Relaxed structures: Al3GaO6

Biaxial strain was applied to Al3GaO6 in the (010) plane. Positive strain is tensile. Indices refer to the conventional cell of the ordered crystal (Cm). The atoms and the rest of the lattice relaxed, so that the only stress is the imposed one.

Al3GaO6 (Cm), +1.5% biaxial strain in the (010) plane, relaxed in PBE:
{"group": "Cm", "cell": {"a": 12.276, "b": 2.962, "c": 5.806, "beta": 103.7}, "sites": [["Al", "2a", 0.0927, 0, 0.7978], ["Al", "2a", 0.1558, 0.5, 0.315], ["Al", "2a", 0.4119, 0.5, 0.2071], ["Ga", "2a", 0.3437, 0, 0.6826], ["O", "2a", 0.0106, 0.5, 0.745], ["O", "2a", 0.1562, 0, 0.1092], ["O", "2a", 0.1703, 0, 0.5628], ["O", "2a", 0.324, 0.5, 0.4217], ["O", "2a", 0.3405, 0.5, 0.9004], ["O", "2a", 0.4944, 0, 0.2585]]}

Al3GaO6 (Cm), +1.5% biaxial strain in the (010) plane, relaxed in r2SCAN:
{"group": "Cm", "cell": {"a": 12.13, "b": 2.927, "c": 5.749, "beta": 103.81}, "sites": [["Al", "2a", 0.0928, 0, 0.7975], ["Al", "2a", 0.1561, 0.5, 0.3154], ["Al", "2a", 0.4114, 0.5, 0.207], ["Ga", "2a", 0.3435, 0, 0.6824], ["O", "2a", 0.0099, 0.5, 0.7446], ["O", "2a", 0.1568, 0, 0.109], ["O", "2a", 0.1705, 0, 0.5629], ["O", "2a", 0.3243, 0.5, 0.4231], ["O", "2a", 0.3401, 0.5, 0.8998], ["O", "2a", 0.4946, 0, 0.2583]]}

Al3GaO6 (Cm), +3% biaxial strain in the (010) plane, relaxed in PBE:
{"group": "Cm", "cell": {"a": 12.458, "b": 2.944, "c": 5.892, "beta": 103.7}, "sites": [["Al", "2a", 0.0932, 0, 0.7985], ["Al", "2a", 0.1548, 0.5, 0.3159], ["Al", "2a", 0.4113, 0.5, 0.2064], ["Ga", "2a", 0.3445, 0, 0.6813], ["O", "2a", 0.0112, 0.5, 0.7448], ["O", "2a", 0.1548, 0, 0.1096], ["O", "2a", 0.1704, 0, 0.5633], ["O", "2a", 0.324, 0.5, 0.4212], ["O", "2a", 0.3421, 0.5, 0.9], ["O", "2a", 0.4938, 0, 0.2589]]}

Al3GaO6 (Cm), +3% biaxial strain in the (010) plane, relaxed in r2SCAN:
{"group": "Cm", "cell": {"a": 12.309, "b": 2.909, "c": 5.834, "beta": 103.81}, "sites": [["Al", "2a", 0.0893, 0, 0.7937], ["Al", "2a", 0.3448, 0, 0.6837], ["Al", "2a", 0.4067, 0.5, 0.2018], ["Ga", "2a", 0.1557, 0.5, 0.3188], ["O", "2a", 0.0059, 0.5, 0.7411], ["O", "2a", 0.1583, 0, 0.1004], ["O", "2a", 0.1757, 0, 0.5776], ["O", "2a", 0.3293, 0.5, 0.4364], ["O", "2a", 0.3446, 0.5, 0.8908], ["O", "2a", 0.4897, 0, 0.2557]]}

Al3GaO6 (Cm), +4.5% biaxial strain in the (010) plane, relaxed in PBE:
{"group": "Cm", "cell": {"a": 12.639, "b": 2.928, "c": 5.978, "beta": 103.7}, "sites": [["Al", "2a", 0.0894, 0, 0.7946], ["Al", "2a", 0.3464, 0, 0.6831], ["Al", "2a", 0.4063, 0.5, 0.2006], ["Ga", "2a", 0.1546, 0.5, 0.3199], ["O", "2a", 0.0071, 0.5, 0.7412], ["O", "2a", 0.1565, 0, 0.1006], ["O", "2a", 0.1755, 0, 0.5785], ["O", "2a", 0.3299, 0.5, 0.437], ["O", "2a", 0.3464, 0.5, 0.8897], ["O", "2a", 0.4879, 0, 0.2549]]}

Al3GaO6 (Cm), +4.5% biaxial strain in the (010) plane, relaxed in r2SCAN:
{"group": "Cm", "cell": {"a": 12.488, "b": 2.894, "c": 5.919, "beta": 103.81}, "sites": [["Al", "2a", 0.0938, 0, 0.799], ["Al", "2a", 0.154, 0.5, 0.3172], ["Al", "2a", 0.4101, 0.5, 0.2054], ["Ga", "2a", 0.3452, 0, 0.68], ["O", "2a", 0.011, 0.5, 0.7444], ["O", "2a", 0.1541, 0, 0.1098], ["O", "2a", 0.1705, 0, 0.5635], ["O", "2a", 0.3247, 0.5, 0.4226], ["O", "2a", 0.3433, 0.5, 0.899], ["O", "2a", 0.4934, 0, 0.259]]}

Al3GaO6 (Cm), +4.5% biaxial strain in the (010) plane, other dimensions held, relaxed in PBE:
{"group": "Cm", "cell": {"a": 12.639, "b": 2.982, "c": 5.978, "beta": 103.7}, "sites": [["Al", "2a", 0.0926, 0, 0.7991], ["Al", "2a", 0.1538, 0.5, 0.3161], ["Al", "2a", 0.4116, 0.5, 0.2058], ["Ga", "2a", 0.3449, 0, 0.6806], ["O", "2a", 0.0127, 0.5, 0.7452], ["O", "2a", 0.1523, 0, 0.1108], ["O", "2a", 0.1705, 0, 0.5643], ["O", "2a", 0.3241, 0.5, 0.4204], ["O", "2a", 0.3452, 0.5, 0.8987], ["O", "2a", 0.4924, 0, 0.2589]]}

Al3GaO6 (Cm), +4.5% biaxial strain in the (010) plane, other dimensions held, relaxed in r2SCAN:
{"group": "Cm", "cell": {"a": 12.488, "b": 2.947, "c": 5.919, "beta": 103.81}, "sites": [["Al", "2a", 0.0889, 0, 0.7942], ["Al", "2a", 0.3458, 0, 0.6835], ["Al", "2a", 0.4073, 0.5, 0.2014], ["Ga", "2a", 0.1552, 0.5, 0.3194], ["O", "2a", 0.0071, 0.5, 0.7409], ["O", "2a", 0.1551, 0, 0.1018], ["O", "2a", 0.1757, 0, 0.5783], ["O", "2a", 0.3292, 0.5, 0.4352], ["O", "2a", 0.3471, 0.5, 0.8897], ["O", "2a", 0.4884, 0, 0.2556]]}
